Relaxed structures: PbTi2SnO6

Hydrostatic pressure was applied to PbTi2SnO6. The atoms and the lattice relaxed at each pressure.

PbTi2SnO6 (Fm-3m), unstable to distortion according to a learned potential, relaxed in HSE06 (VASP):
{"group": "Fm-3m", "cell": {"a": 7.828}, "sites": [["O", "24d", 0, 0.25, 0.25], ["Pb", "4a", 0, 0, 0], ["Sn", "4b", 0, 0, 0.5], ["Ti", "8c", 0.25, 0.25, 0.25]]}

PbTi2SnO6 (Fm-3m), unstable to distortion according to a learned potential, relaxed in r2SCAN (VASP):
{"group": "Fm-3m", "cell": {"a": 7.86}, "sites": [["O", "24d", 0, 0.25, 0.25], ["Pb", "4a", 0, 0, 0], ["Sn", "4b", 0, 0, 0.5], ["Ti", "8c", 0.25, 0.25, 0.25]]}

PbTi2SnO6 (Fm-3m), at 2 GPa, relaxed in HSE06 (VASP):
{"group": "Fm-3m", "cell": {"a": 7.802}, "sites": [["O", "24d", 0, 0.25, 0.25], ["Pb", "4a", 0, 0, 0], ["Sn", "4b", 0, 0, 0.5], ["Ti", "8c", 0.25, 0.25, 0.25]]}

PbTi2SnO6 (Fm-3m), at 2 GPa, relaxed in PBEsol (Quantum ESPRESSO):
{"group": "Fm-3m", "cell": {"a": 7.794}, "sites": [["O", "24d", 0, 0.25, 0.25], ["Pb", "4a", 0, 0, 0], ["Sn", "4b", 0, 0, 0.5], ["Ti", "8c", 0.25, 0.25, 0.25]]}

PbTi2SnO6 (Fm-3m), at 2 GPa, relaxed in r2SCAN (VASP):
{"group": "Fm-3m", "cell": {"a": 7.833}, "sites": [["O", "24d", 0, 0.25, 0.25], ["Pb", "4a", 0, 0, 0], ["Sn", "4b", 0, 0, 0.5], ["Ti", "8c", 0.25, 0.25, 0.25]]}

PbTi2SnO6 (Fm-3m), at 4 GPa, relaxed in HSE06 (VASP):
{"group": "Fm-3m", "cell": {"a": 7.777}, "sites": [["O", "24d", 0, 0.25, 0.25], ["Pb", "4a", 0, 0, 0], ["Sn", "4b", 0, 0, 0.5], ["Ti", "8c", 0.25, 0.25, 0.25]]}

PbTi2SnO6 (Fm-3m), at 4 GPa, relaxed in PBEsol (Quantum ESPRESSO):
{"group": "Fm-3m", "cell": {"a": 7.768}, "sites": [["O", "24d", 0, 0.25, 0.25], ["Pb", "4a", 0, 0, 0], ["Sn", "4b", 0, 0, 0.5], ["Ti", "8c", 0.25, 0.25, 0.25]]}

PbTi2SnO6 (Fm-3m), at 4 GPa, relaxed in r2SCAN (VASP):
{"group": "Fm-3m", "cell": {"a": 7.808}, "sites": [["O", "24d", 0, 0.25, 0.25], ["Pb", "4a", 0, 0, 0], ["Sn", "4b", 0, 0, 0.5], ["Ti", "8c", 0.25, 0.25, 0.25]]}

PbTi2SnO6 (Fm-3m), at 8 GPa, relaxed in HSE06 (VASP):
{"group": "Fm-3m", "cell": {"a": 7.731}, "sites": [["O", "24d", 0, 0.25, 0.25], ["Pb", "4a", 0, 0, 0], ["Sn", "4b", 0, 0, 0.5], ["Ti", "8c", 0.25, 0.25, 0.25]]}

PbTi2SnO6 (Fm-3m), at 8 GPa, relaxed in PBEsol (Quantum ESPRESSO):
{"group": "Fm-3m", "cell": {"a": 7.72}, "sites": [["O", "24d", 0, 0.25, 0.25], ["Pb", "4a", 0, 0, 0], ["Sn", "4b", 0, 0, 0.5], ["Ti", "8c", 0.25, 0.25, 0.25]]}
